Relaxed structures: NbWCN

One point defect at a time was put into NbWCN: N vacancy; W vacancy. The perfect cell has 32 atoms. Its lattice was held, and the atoms relaxed.

A neutral N vacancy in NbWCN (Pmm2), 32-atom cell, relaxed in PBE (Quantum ESPRESSO):
{"group": "Fmm2", "cell": {"a": 11.451, "b": 11.78, "c": 10.237}, "sites": [["C", "8c", 0, 0.1244, 0.3419], ["C", "8c", 0, 0.1246, 0.8383], ["C", "16e", 0.2496, 0.1251, 0.8391], ["N", "4a", 0, 0, 0.0798], ["N", "8b", 0.25, 0.25, 0.079], ["N", "8c", 0, 0.25, 0.0786], ["N", "8d", 0.2499, 0, 0.579], ["Nb", "8d", 0.125, 0, 0.2517], ["Nb", "8d", 0.1258, 0, 0.7491], ["Nb", "16e", 0.1245, 0.2498, 0.7499], ["W", "16e", 0.1247, 0.1243, 0.9976], ["W", "16e", 0.1259, 0.1261, 0.498]]}

A neutral W vacancy in NbWCN (Pmm2), 32-atom cell, relaxed in PBE (Quantum ESPRESSO):
{"group": "Fmm2", "cell": {"a": 11.451, "b": 11.78, "c": 10.237}, "sites": [["C", "8d", 0.1256, 0, 0.0897], ["C", "8d", 0.1301, 0, 0.5762], ["C", "16e", 0.1221, 0.2498, 0.0907], ["N", "16e", 0.1247, 0.1242, 0.3291], ["N", "16e", 0.1306, 0.1329, 0.8321], ["Nb", "8c", 0, 0.1219, 0.5029], ["Nb", "8c", 0, 0.1264, 0.9985], ["Nb", "16e", 0.2497, 0.1255, 0.0001], ["W", "4a", 0, 0, 0.2472], ["W", "8b", 0.25, 0.25, 0.2502], ["W", "8c", 0, 0.2498, 0.7512], ["W", "8d", 0.2406, 0, 0.7465]]}
